Relaxed structures: TiOs

One point defect at a time was put into TiOs: Ti vacancy; Os vacancy. The perfect cell has 32 atoms. Its lattice was held, and the atoms relaxed.

A neutral Ti vacancy in TiOs (Pm-3m), 32-atom cell, relaxed in PBEsol (VASP):
{"group": "Fm-3m", "cell": {"a": 12.243}, "sites": [["Os", "32f", 0.1242, 0.1242, 0.3758], ["Os", "32f", 0.1255, 0.1255, 0.1255], ["Ti", "4b", 0, 0, 0.5], ["Ti", "8c", 0.25, 0.25, 0.25], ["Ti", "24d", 0, 0.25, 0.25], ["Ti", "24e", 0, 0, 0.2444]]}

A neutral Ti vacancy in TiOs (Pm-3m), 32-atom cell, relaxed in PBE (CP2K):
{"group": "Fm-3m", "cell": {"a": 12.356}, "sites": [["Os", "32f", 0.1242, 0.1242, 0.3758], ["Os", "32f", 0.1256, 0.1256, 0.1256], ["Ti", "4b", 0, 0, 0.5], ["Ti", "8c", 0.25, 0.25, 0.25], ["Ti", "24d", 0, 0.25, 0.25], ["Ti", "24e", 0, 0, 0.2444]]}

A neutral Os vacancy in TiOs (Pm-3m), 32-atom cell, relaxed in PBEsol (VASP):
{"group": "Fm-3m", "cell": {"a": 12.243}, "sites": [["Os", "4b", 0, 0, 0.5], ["Os", "8c", 0.25, 0.25, 0.25], ["Os", "24d", 0, 0.25, 0.25], ["Os", "24e", 0, 0, 0.2505], ["Ti", "32f", 0.1219, 0.1219, 0.1219], ["Ti", "32f", 0.1256, 0.1256, 0.3744]]}

A neutral Os vacancy in TiOs (Pm-3m), 32-atom cell, relaxed in PBE (CP2K):
{"group": "Fm-3m", "cell": {"a": 12.356}, "sites": [["Os", "4b", 0, 0, 0.5], ["Os", "8c", 0.25, 0.25, 0.25], ["Os", "24d", 0, 0.25, 0.25], ["Os", "24e", 0, 0, 0.2505], ["Ti", "32f", 0.1219, 0.1219, 0.1219], ["Ti", "32f", 0.1256, 0.1256, 0.3744]]}
